Relaxed structures: Hf3AlC

In Hf3AlC, every Al atom was replaced by Ga, Cd or In. Each began in the structure of Hf3AlC, and the atoms and the lattice relaxed within its symmetry.

Hf3GaC (Cmcm), relaxed in r2SCAN:
{"group": "Cmcm", "cell": {"a": 3.363, "b": 11.348, "c": 8.883}, "sites": [["C", "4a", 0, 0, 0], ["Ga", "4c", 0, 0.2519, 0.25], ["Hf", "4c", 0, 0.0474, 0.75], ["Hf", "8f", 0, 0.3708, 0.5457]]}

Hf3CdC (Cmcm), relaxed in PBEsol:
{"group": "Cmcm", "cell": {"a": 3.31, "b": 11.781, "c": 9.078}, "sites": [["C", "4a", 0, 0, 0], ["Cd", "4c", 0, 0.2545, 0.25], ["Hf", "4c", 0, 0.0337, 0.75], ["Hf", "8f", 0, 0.3751, 0.5389]]}

Hf3InC (Cmcm), relaxed in PBEsol:
{"group": "Cmcm", "cell": {"a": 3.349, "b": 11.717, "c": 9.107}, "sites": [["C", "4a", 0, 0, 0], ["Hf", "4c", 0, 0.0327, 0.75], ["Hf", "8f", 0, 0.3755, 0.5372], ["In", "4c", 0, 0.2525, 0.25]]}

Hf3CdC (Cmcm), held on the lattice of Hf3AlC, relaxed in r2SCAN:
{"group": "Cmcm", "cell": {"a": 3.348, "b": 11.472, "c": 9.003}, "sites": [["C", "4a", 0, 0, 0], ["Cd", "4c", 0, 0.2523, 0.25], ["Hf", "4c", 0, 0.0363, 0.75], ["Hf", "8f", 0, 0.3733, 0.5401]]}

Hf3CdC (Cmcm), held on the lattice of Hf3AlC, relaxed in PBEsol:
{"group": "Cmcm", "cell": {"a": 3.326, "b": 11.391, "c": 8.962}, "sites": [["C", "4a", 0, 0, 0], ["Cd", "4c", 0, 0.2525, 0.25], ["Hf", "4c", 0, 0.0362, 0.75], ["Hf", "8f", 0, 0.3732, 0.5401]]}
